Relaxed structures: CsKNO8I

A uniaxial stress strained CsKNO8I along [110]. Positive strain is tensile. Indices refer to the conventional cell of the ordered crystal (I-4m2). The atoms and the rest of the lattice relaxed, so that the only stress is the imposed one.

CsKNO8I (I-4m2), unstable to distortion according to a learned potential, relaxed in PBE (VASP):
{"group": "I-4m2", "cell": {"a": 5.835, "c": 13.776}, "sites": [["Cs", "2a", 0, 0, 0], ["I", "2b", 0, 0, 0.5], ["K", "2d", 0, 0.5, 0.75], ["N", "2c", 0, 0.5, 0.25], ["O", "8i", 0, 0.2556, 0.5726], ["O", "8i", 0, 0.3089, 0.1938]]}

CsKNO8I (I-4m2), -1.2% uniaxial strain along [110], relaxed in PBE (VASP):
{"group": "F222", "cell": {"a": 8.153, "b": 8.323, "c": 13.797}, "sites": [["Cs", "4a", 0, 0, 0], ["I", "4b", 0, 0, 0.5], ["K", "4d", 0.25, 0.25, 0.75], ["N", "4c", 0.25, 0.25, 0.25], ["O", "16k", 0.1293, 0.1266, 0.5725], ["O", "16k", 0.1534, 0.1553, 0.1939]]}

CsKNO8I (I-4m2), +1.2% uniaxial strain along [110], relaxed in PBE (VASP):
{"group": "F222", "cell": {"a": 8.199, "b": 8.352, "c": 13.744}, "sites": [["Cs", "4a", 0, 0, 0], ["I", "4b", 0, 0, 0.5], ["K", "4c", 0.25, 0.25, 0.25], ["N", "4d", 0.25, 0.25, 0.75], ["O", "16k", 0.1287, 0.1263, 0.4273], ["O", "16k", 0.1539, 0.1556, 0.8063]]}

CsKNO8I (I-4m2), +2.4% uniaxial strain along [110], relaxed in PBE (VASP):
{"group": "F222", "cell": {"a": 8.151, "b": 8.451, "c": 13.707}, "sites": [["Cs", "4a", 0, 0, 0], ["I", "4b", 0, 0, 0.5], ["K", "4c", 0.25, 0.25, 0.25], ["N", "4d", 0.25, 0.25, 0.75], ["O", "16k", 0.1296, 0.1248, 0.4271], ["O", "16k", 0.1533, 0.1567, 0.8065]]}

CsKNO8I (I-4m2), +2.4% uniaxial strain along [110], other dimensions held, relaxed in PBE (VASP):
{"group": "F222", "cell": {"a": 8.253, "b": 8.451, "c": 13.777}, "sites": [["Cs", "4a", 0, 0, 0], ["I", "4b", 0, 0, 0.5], ["K", "4c", 0.25, 0.25, 0.25], ["N", "4d", 0.25, 0.25, 0.75], ["O", "16k", 0.1281, 0.1249, 0.4275], ["O", "16k", 0.1545, 0.1567, 0.8062]]}
